Relaxed structures: MoW3S8

Biaxial strain was applied to MoW3S8 in the (010) plane. Positive strain is tensile. Indices refer to the conventional cell of the ordered crystal (Imm2). On the hexagonal axes of the simpler crystal in which Mo and W aren't told apart, (010) is of the type {0001}. The atoms and the rest of the lattice relaxed, so that the only stress is the imposed one.

MoW3S8 (Imm2), relaxed in PBE+D3(BJ) (VASP):
{"group": "Imm2", "cell": {"a": 3.153, "b": 24.226, "c": 5.461}, "sites": [["Mo", "2b", 0, 0.5, 0.3324], ["S", "4d", 0, 0.0648, 0.6667], ["S", "4d", 0, 0.185, 0.3334], ["S", "4d", 0, 0.315, 0.3333], ["S", "4d", 0, 0.4352, 0.6666], ["W", "2a", 0, 0, 0.3343], ["W", "4d", 0, 0.25, 0.6667]]}

MoW3S8 (Imm2), relaxed in r2SCAN+rVV10 (VASP):
{"group": "Imm2", "cell": {"a": 3.169, "b": 24.922, "c": 5.489}, "sites": [["Mo", "2b", 0, 0.5, 0.6676], ["S", "4d", 0, 0.0626, 0.3339], ["S", "4d", 0, 0.1873, 0.6667], ["S", "4d", 0, 0.3127, 0.6667], ["S", "4d", 0, 0.4375, 0.3328], ["W", "2a", 0, 0, 0.6656], ["W", "4d", 0, 0.25, 0.3334]]}

MoW3S8 (Imm2), relaxed in LDA (SIESTA):
{"group": "Imm2", "cell": {"a": 3.13, "b": 23.869, "c": 5.421}, "sites": [["Mo", "2b", 0, 0.5, 0.3329], ["S", "4d", 0, 0.0656, 0.6669], ["S", "4d", 0, 0.1843, 0.3328], ["S", "4d", 0, 0.3157, 0.3328], ["S", "4d", 0, 0.4345, 0.6675], ["W", "2a", 0, 0, 0.3349], ["W", "4d", 0, 0.25, 0.6661]]}

MoW3S8 (Imm2), -1% biaxial strain in the (010) plane, relaxed in PBE+D3(BJ) (VASP):
{"group": "Imm2", "cell": {"a": 3.121, "b": 24.308, "c": 5.406}, "sites": [["Mo", "2b", 0, 0.5, 0.6676], ["S", "4d", 0, 0.065, 0.3333], ["S", "4d", 0, 0.1847, 0.6665], ["S", "4d", 0, 0.3153, 0.6666], ["S", "4d", 0, 0.435, 0.3337], ["W", "2a", 0, 0, 0.6659], ["W", "4d", 0, 0.25, 0.3332]]}

MoW3S8 (Imm2), -1% biaxial strain in the (010) plane, relaxed in r2SCAN+rVV10 (VASP):
{"group": "Imm2", "cell": {"a": 3.137, "b": 25.026, "c": 5.434}, "sites": [["Mo", "2b", 0, 0.5, 0.3325], ["S", "4d", 0, 0.0628, 0.6663], ["S", "4d", 0, 0.1872, 0.3333], ["S", "4d", 0, 0.3128, 0.3333], ["S", "4d", 0, 0.4373, 0.6671], ["W", "2a", 0, 0, 0.3344], ["W", "4d", 0, 0.25, 0.6666]]}

MoW3S8 (Imm2), -1% biaxial strain in the (010) plane, relaxed in LDA (SIESTA):
{"group": "Imm2", "cell": {"a": 3.099, "b": 23.962, "c": 5.367}, "sites": [["Mo", "2b", 0, 0.5, 0.6669], ["S", "4d", 0, 0.0658, 0.3328], ["S", "4d", 0, 0.184, 0.6673], ["S", "4d", 0, 0.316, 0.6674], ["S", "4d", 0, 0.4343, 0.3326], ["W", "2a", 0, 0, 0.665], ["W", "4d", 0, 0.25, 0.334]]}

MoW3S8 (Imm2), -2% biaxial strain in the (010) plane, relaxed in PBE+D3(BJ) (VASP):
{"group": "Imm2", "cell": {"a": 3.09, "b": 24.39, "c": 5.352}, "sites": [["Mo", "2b", 0, 0.5, 0.3324], ["S", "4d", 0, 0.0653, 0.6668], ["S", "4d", 0, 0.1845, 0.3336], ["S", "4d", 0, 0.3155, 0.3335], ["S", "4d", 0, 0.4347, 0.6661], ["W", "2a", 0, 0, 0.334], ["W", "4d", 0, 0.25, 0.6669]]}

MoW3S8 (Imm2), -2% biaxial strain in the (010) plane, relaxed in r2SCAN+rVV10 (VASP):
{"group": "Imm2", "cell": {"a": 3.105, "b": 25.136, "c": 5.379}, "sites": [["Mo", "2b", 0, 0.5, 0.3323], ["S", "4d", 0, 0.0629, 0.6663], ["S", "4d", 0, 0.187, 0.3335], ["S", "4d", 0, 0.313, 0.3335], ["S", "4d", 0, 0.4371, 0.6667], ["W", "2a", 0, 0, 0.3341], ["W", "4d", 0, 0.25, 0.6668]]}

MoW3S8 (Imm2), -2% biaxial strain in the (010) plane, relaxed in LDA (SIESTA):
{"group": "Imm2", "cell": {"a": 3.067, "b": 24.062, "c": 5.313}, "sites": [["Mo", "2b", 0, 0.5, 0.6673], ["S", "4d", 0, 0.066, 0.3331], ["S", "4d", 0, 0.1838, 0.6668], ["S", "4d", 0, 0.3162, 0.6669], ["S", "4d", 0, 0.434, 0.3332], ["W", "2a", 0, 0, 0.6656], ["W", "4d", 0, 0.25, 0.3335]]}

MoW3S8 (Imm2), -3% biaxial strain in the (010) plane, relaxed in PBE+D3(BJ) (VASP):
{"group": "Imm2", "cell": {"a": 3.058, "b": 24.472, "c": 5.297}, "sites": [["Mo", "2b", 0, 0.5, 0.6675], ["S", "4d", 0, 0.0655, 0.3331], ["S", "4d", 0, 0.1842, 0.6664], ["S", "4d", 0, 0.3158, 0.6665], ["S", "4d", 0, 0.4345, 0.334], ["W", "2a", 0, 0, 0.6661], ["W", "4d", 0, 0.25, 0.3332]]}

MoW3S8 (Imm2), -3% biaxial strain in the (010) plane, relaxed in r2SCAN+rVV10 (VASP):
{"group": "Imm2", "cell": {"a": 3.074, "b": 25.248, "c": 5.325}, "sites": [["Mo", "2b", 0, 0.5, 0.3324], ["S", "4d", 0, 0.0631, 0.6664], ["S", "4d", 0, 0.1868, 0.3336], ["S", "4d", 0, 0.3132, 0.3335], ["S", "4d", 0, 0.437, 0.6665], ["W", "2a", 0, 0, 0.334], ["W", "4d", 0, 0.25, 0.6669]]}

MoW3S8 (Imm2), -3% biaxial strain in the (010) plane, relaxed in LDA (SIESTA):
{"group": "Imm2", "cell": {"a": 3.036, "b": 24.168, "c": 5.259}, "sites": [["Mo", "2b", 0, 0.5, 0.6672], ["S", "4d", 0, 0.0662, 0.333], ["S", "4d", 0, 0.1836, 0.6668], ["S", "4d", 0, 0.3164, 0.6669], ["S", "4d", 0, 0.4338, 0.3333], ["W", "2a", 0, 0, 0.6656], ["W", "4d", 0, 0.25, 0.3336]]}

MoW3S8 (Imm2), -3% biaxial strain in the (010) plane, other dimensions held, relaxed in PBE+D3(BJ) (VASP):
{"group": "Imm2", "cell": {"a": 3.058, "b": 24.226, "c": 5.297}, "sites": [["Mo", "2b", 0, 0.5, 0.6675], ["S", "4d", 0, 0.0661, 0.333], ["S", "4d", 0, 0.1836, 0.6665], ["S", "4d", 0, 0.3164, 0.6666], ["S", "4d", 0, 0.4339, 0.334], ["W", "2a", 0, 0, 0.666], ["W", "4d", 0, 0.25, 0.3332]]}

MoW3S8 (Imm2), -3% biaxial strain in the (010) plane, other dimensions held, relaxed in r2SCAN+rVV10 (VASP):
{"group": "Imm2", "cell": {"a": 3.074, "b": 24.926, "c": 5.325}, "sites": [["Mo", "2b", 0, 0.5, 0.3323], ["S", "4d", 0, 0.0639, 0.6663], ["S", "4d", 0, 0.186, 0.3337], ["S", "4d", 0, 0.314, 0.3336], ["S", "4d", 0, 0.4362, 0.6664], ["W", "2a", 0, 0, 0.3339], ["W", "4d", 0, 0.25, 0.667]]}

MoW3S8 (Imm2), -3% biaxial strain in the (010) plane, other dimensions held, relaxed in LDA (SIESTA):
{"group": "Imm2", "cell": {"a": 3.036, "b": 23.868, "c": 5.259}, "sites": [["Mo", "2b", 0, 0.5, 0.6683], ["S", "4d", 0, 0.067, 0.3339], ["S", "4d", 0, 0.1828, 0.6658], ["S", "4d", 0, 0.3172, 0.6659], ["S", "4d", 0, 0.4331, 0.3343], ["W", "2a", 0, 0, 0.6666], ["W", "4d", 0, 0.25, 0.3325]]}
